Relaxed structures: B4P3As

Films of B4P3As with (11-20) faces were cut to different thicknesses. Each has the bulk's composition, and bare surfaces. The in-plane lattice was held at the bulk's, and all atoms relaxed.

B4P3As (P3m1), relaxed in HSE06 (VASP):
{"group": "P3m1", "cell": {"a": 3.225, "c": 10.692}, "sites": [["As", "1b", "1/3", "2/3", 0.3119], ["B", "1b", "1/3", "2/3", 0.5066], ["B", "1b", "1/3", "2/3", 0.998], ["B", "1c", "2/3", "1/3", 0.2425], ["B", "1c", "2/3", "1/3", 0.7518], ["P", "1b", "1/3", "2/3", 0.8131], ["P", "1c", "2/3", "1/3", 0.0593], ["P", "1c", "2/3", "1/3", 0.5667]]}

The (11-20) surface of B4P3As (P3m1), 4.8 Å film, relaxed in HSE06 (VASP):
24
Lattice="10.6924 0 0 0 5.5854 0 0 0 16.2261" pbc="T T F"
As 7.298 1.025 6.261
P 1.942 0.964 6.423
P 4.571 4.618 6.424
P 10.008 4.613 6.408
B 0.137 0.69 6.837
B 5.406 0.695 6.819
B 2.764 4.886 6.84
B 8.194 4.895 6.753
B 2.627 1.83 8.113
B 8.042 1.784 8.113
P 4.578 1.886 8.113
P 9.975 1.876 8.113
P 1.923 3.686 8.113
As 7.291 3.698 8.113
B 10.663 3.742 8.113
B 5.243 3.75 8.113
B 0.137 0.69 9.389
B 5.406 0.695 9.407
B 2.764 4.886 9.386
B 8.194 4.895 9.473
P 1.942 0.964 9.803
P 4.571 4.618 9.802
P 10.008 4.613 9.818
As 7.298 1.025 9.965

The (11-20) surface of B4P3As (P3m1), 4.8 Å film, relaxed in PBEsol (GPAW):
24
Lattice="10.701 0 0 0 5.5882 0 0 0 16.2261" pbc="T T F"
As 7.305 1.033 6.254
P 1.945 0.968 6.419
P 4.576 4.619 6.421
P 10.019 4.611 6.403
B 0.14 0.687 6.84
B 5.414 0.694 6.822
B 2.768 4.889 6.843
B 8.204 4.899 6.75
B 2.626 1.83 8.113
B 8.045 1.78 8.113
P 4.576 1.884 8.113
P 9.976 1.873 8.113
P 1.918 3.69 8.113
As 7.292 3.705 8.113
B 10.667 3.742 8.113
B 5.244 3.753 8.113
B 0.14 0.687 9.386
B 5.414 0.694 9.404
B 2.768 4.889 9.383
B 8.204 4.899 9.476
P 1.945 0.968 9.807
P 4.576 4.619 9.805
P 10.019 4.611 9.823
As 7.305 1.033 9.972

The (11-20) surface of B4P3As (P3m1), 4.8 Å film, relaxed in r2SCAN (VASP):
24
Lattice="10.7294 0 0 0 5.6007 0 0 0 16.2261" pbc="T T F"
As 7.322 1.024 6.258
P 1.945 0.961 6.423
P 4.584 4.637 6.424
P 10.04 4.631 6.408
B 8.222 4.903 6.74
B 0.137 0.694 6.826
B 5.425 0.7 6.809
B 2.774 4.896 6.829
B 2.639 1.84 8.113
B 8.074 1.797 8.113
P 4.596 1.886 8.113
P 10.011 1.875 8.113
P 1.932 3.702 8.113
As 7.318 3.715 8.113
B 10.704 3.746 8.113
B 5.263 3.756 8.113
B 0.137 0.694 9.4
B 5.425 0.7 9.417
B 2.774 4.896 9.397
B 8.222 4.903 9.487
P 1.945 0.961 9.803
P 4.584 4.637 9.802
P 10.04 4.631 9.818
As 7.322 1.024 9.968

The (11-20) surface of B4P3As (P3m1), 6.5 Å film, relaxed in HSE06 (VASP):
32
Lattice="10.6924 0 0 0 5.5854 0 0 0 17.8391" pbc="T T F"
As 7.295 1.012 6.245
P 1.949 0.941 6.496
P 4.574 4.64 6.51
P 10.003 4.641 6.481
B 5.413 0.721 6.835
B 8.185 4.897 6.77
B 0.145 0.71 6.864
B 2.766 4.866 6.881
B 8.067 1.826 8.026
B 2.647 1.865 8.105
P 4.606 1.878 8.112
P 10.004 1.873 8.105
P 1.951 3.693 8.124
B 5.273 3.708 8.109
As 7.324 3.705 8.108
B 10.684 3.709 8.106
P 1.951 0.9 9.715
B 5.273 0.916 9.73
As 7.324 0.912 9.732
B 10.684 0.916 9.733
B 2.647 4.658 9.734
P 4.606 4.67 9.727
P 10.004 4.666 9.734
B 8.067 4.618 9.813
B 2.766 2.073 10.958
B 0.145 3.502 10.975
B 5.413 3.514 11.004
B 8.185 2.105 11.069
P 4.574 1.847 11.329
P 1.949 3.734 11.344
P 10.003 1.848 11.358
As 7.295 3.804 11.594

The (11-20) surface of B4P3As (P3m1), 6.5 Å film, relaxed in PBEsol (GPAW):
32
Lattice="10.701 0 0 0 5.5882 0 0 0 17.8391" pbc="T T F"
As 7.302 1.016 6.241
P 1.952 0.94 6.5
P 4.579 4.646 6.517
P 10.011 4.644 6.484
B 5.419 0.728 6.829
B 8.19 4.897 6.763
B 0.144 0.715 6.857
B 2.767 4.862 6.875
B 8.075 1.824 8.023
B 2.651 1.867 8.106
P 4.608 1.878 8.11
P 10.01 1.873 8.103
P 1.95 3.693 8.123
B 5.279 3.708 8.111
As 7.328 3.707 8.106
B 10.692 3.709 8.107
P 1.95 0.899 9.716
B 5.279 0.914 9.728
As 7.328 0.913 9.733
B 10.692 0.915 9.732
B 2.651 4.661 9.733
P 4.608 4.673 9.73
P 10.01 4.667 9.736
B 8.075 4.618 9.816
B 2.767 2.068 10.964
B 0.144 3.509 10.982
B 5.419 3.522 11.01
B 8.19 2.103 11.076
P 4.579 1.851 11.323
P 1.952 3.734 11.339
P 10.011 1.85 11.355
As 7.302 3.81 11.598

The (11-20) surface of B4P3As (P3m1), 6.5 Å film, relaxed in r2SCAN (VASP):
32
Lattice="10.7294 0 0 0 5.6007 0 0 0 17.8391" pbc="T T F"
As 7.319 1.009 6.246
P 1.951 0.936 6.498
P 4.586 4.661 6.51
P 10.034 4.66 6.48
B 5.431 0.726 6.825
B 8.213 4.904 6.756
B 0.142 0.715 6.853
B 2.775 4.875 6.869
B 8.099 1.835 8.026
B 2.659 1.873 8.101
P 4.623 1.881 8.104
P 10.04 1.876 8.099
P 1.959 3.705 8.116
B 5.292 3.717 8.105
As 7.35 3.717 8.1
B 10.724 3.717 8.101
P 1.959 0.904 9.723
B 5.292 0.916 9.734
As 7.35 0.917 9.739
B 10.724 0.917 9.738
B 2.659 4.673 9.738
P 4.623 4.681 9.735
P 10.04 4.676 9.74
B 8.099 4.635 9.814
B 2.775 2.074 10.97
B 0.142 3.516 10.987
B 5.431 3.527 11.014
B 8.213 2.103 11.083
P 4.586 1.86 11.329
P 1.951 3.736 11.341
P 10.034 1.86 11.359
As 7.319 3.81 11.593

The (11-20) surface of B4P3As (P3m1), 8.1 Å film, relaxed in HSE06 (VASP):
40
Lattice="10.6924 0 0 0 5.5854 0 0 0 19.4521" pbc="T T F"
As 7.298 1.016 6.245
P 1.955 0.952 6.49
P 4.572 4.637 6.492
P 10.018 4.639 6.463
B 8.198 4.9 6.742
B 5.42 0.71 6.844
B 0.156 0.705 6.87
B 2.773 4.878 6.886
B 8.068 1.825 8.032
B 2.645 1.856 8.117
P 4.607 1.882 8.119
P 10.009 1.88 8.109
P 1.954 3.691 8.127
B 5.266 3.723 8.108
As 7.322 3.701 8.061
B 10.686 3.723 8.108
P 1.98 0.936 9.726
B 5.271 0.914 9.726
As 7.343 0.928 9.726
B 10.69 0.919 9.726
P 4.623 4.64 9.726
B 8.08 4.633 9.726
P 10.032 4.641 9.726
B 2.643 4.66 9.726
B 2.645 1.856 11.335
P 4.607 1.882 11.333
P 10.009 1.88 11.343
P 1.954 3.691 11.325
B 5.266 3.723 11.344
B 10.686 3.723 11.344
B 8.068 1.825 11.42
As 7.322 3.701 11.391
B 0.156 0.705 12.582
B 5.42 0.71 12.608
B 2.773 4.878 12.566
B 8.198 4.9 12.71
P 1.955 0.952 12.962
P 4.572 4.637 12.96
P 10.018 4.639 12.989
As 7.298 1.016 13.207

The (11-20) surface of B4P3As (P3m1), 8.1 Å film, relaxed in PBEsol (GPAW):
40
Lattice="10.701 0 0 0 5.5882 0 0 0 19.4521" pbc="T T F"
As 7.304 1.021 6.241
P 1.959 0.954 6.488
P 4.577 4.642 6.493
P 10.028 4.64 6.462
B 8.207 4.9 6.732
B 5.426 0.714 6.838
B 0.157 0.709 6.862
B 2.774 4.877 6.878
B 8.076 1.823 8.03
B 2.648 1.857 8.117
P 4.61 1.882 8.115
P 10.016 1.879 8.106
P 1.954 3.693 8.124
B 5.269 3.724 8.108
As 7.326 3.704 8.055
B 10.695 3.723 8.108
P 1.979 0.936 9.726
B 5.274 0.914 9.726
As 7.345 0.929 9.726
B 10.7 0.92 9.726
P 4.625 4.642 9.726
B 8.089 4.633 9.726
P 10.039 4.643 9.726
B 2.646 4.661 9.726
B 2.648 1.857 11.335
P 4.61 1.882 11.337
P 10.016 1.879 11.346
P 1.954 3.693 11.328
B 5.269 3.724 11.344
B 10.695 3.723 11.344
B 8.076 1.823 11.422
As 7.326 3.704 11.397
B 0.157 0.709 12.59
B 5.426 0.714 12.615
B 2.774 4.877 12.574
B 8.207 4.9 12.72
P 1.959 0.954 12.964
P 4.577 4.642 12.959
P 10.028 4.64 12.99
As 7.304 1.021 13.211

The (11-20) surface of B4P3As (P3m1), 8.1 Å film, relaxed in r2SCAN (VASP):
40
Lattice="10.7294 0 0 0 5.6007 0 0 0 19.4521" pbc="T T F"
As 7.321 1.014 6.24
P 1.957 0.947 6.487
P 4.585 4.658 6.489
P 10.049 4.658 6.458
B 8.227 4.907 6.726
B 5.438 0.716 6.83
B 0.154 0.71 6.855
B 2.782 4.887 6.871
B 8.1 1.833 8.028
B 2.656 1.863 8.111
P 4.625 1.885 8.11
P 10.045 1.883 8.1
P 1.962 3.703 8.118
B 5.285 3.731 8.103
As 7.348 3.714 8.052
B 10.725 3.731 8.103
B 0 0.922 9.726
P 1.987 0.94 9.726
B 5.29 0.916 9.726
As 7.369 0.933 9.726
B 8.112 4.646 9.726
B 2.654 4.672 9.726
P 4.64 4.651 9.726
P 10.067 4.652 9.726
B 2.656 1.863 11.341
P 4.625 1.885 11.342
P 1.962 3.703 11.334
B 5.285 3.731 11.349
B 10.725 3.731 11.35
B 8.1 1.833 11.424
P 10.045 1.883 11.352
As 7.348 3.714 11.4
B 0.154 0.71 12.597
B 5.438 0.716 12.622
B 2.782 4.887 12.581
B 8.227 4.907 12.727
P 1.957 0.947 12.965
P 4.585 4.658 12.963
P 10.049 4.658 12.994
As 7.321 1.014 13.212
